Crystal record: TlInPb2I6 (Amm2)

TlInPb2I6 was modelled from TlGeI3 (Cmcm; itself made from TlPbI3 by substitution) by replacing Ge by Pb, then replacing 50% of the Tl by In in an ordered pattern.

Our DFT code relaxed the cell in PBE, with our DFT code's soft PAW datasets, plane waves to 420 eV, Gaussian smearing of 0.02 eV. That geometry also served for the hybrid HSE06 (VASP). A copy was also relaxed with the machine-learned potential PET-OMAD-S.

Computing times, on virtual CPUs of a shared Intel Xeon (Granite Rapids) server
Method | k-points | One run
PBE (our DFT code) | 5×5×2 | 3.7 min on 1 CPU
r2SCAN (our DFT code) | 5×5×2 | 2.9 min on 1 CPU
HSE06 (VASP) | 3×3×1 | not given
PET-OMAD-S | n/a | under 1 s on 1 CPU
One run is the wall time to compute the 10-atom cell from scratch, at fixed geometry with those k-points, plus any analysis of its bands, orbitals and charges, which differs between methods.

The HSE06 k-mesh misses a band edge, which was reached by a step of 0.17 eV along the PBE bands. Spin-orbit coupling is left out of the properties listed below, though the crystal holds I, Pb and Tl. The formation energy's elemental references include the I2 molecule.

Property | PBE | HSE06 | PET-OMAD-S
Band gap (eV) | 2.01 | 2.62 | n/a
Formation energy (eV/atom) | −0.743 | n/a | −0.712
Volume per atom (Å³) | 43.30 | n/a | 39.35
Harmonic-mean electron mass (m_e) | 0.370 | n/a | n/a

In PBE the gap is indirect; the valence edge is mainly I p and In s; the conduction edge is mainly Pb p.

At 0 K, PBE finds a vibration that is very soft or unstable.

The crystal is orthorhombic (Amm2). Its primitive cell in extended XYZ format, in Å:
10
Lattice="0 2.3444 -7.7192 0 2.3444 7.7192 11.9631 0 0" pbc="T T T"
Pb 5.974 2.344 -7.709
Pb 0.007 2.344 -7.709
I 8.972 2.344 -6.447
I 2.991 2.344 6.402
I 0.727 2.344 2.165
I 11.279 2.344 -2.166
I 5.255 2.344 2.165
I 6.665 2.344 -2.166
In 2.991 2.344 -3.838
Tl 8.972 2.344 3.867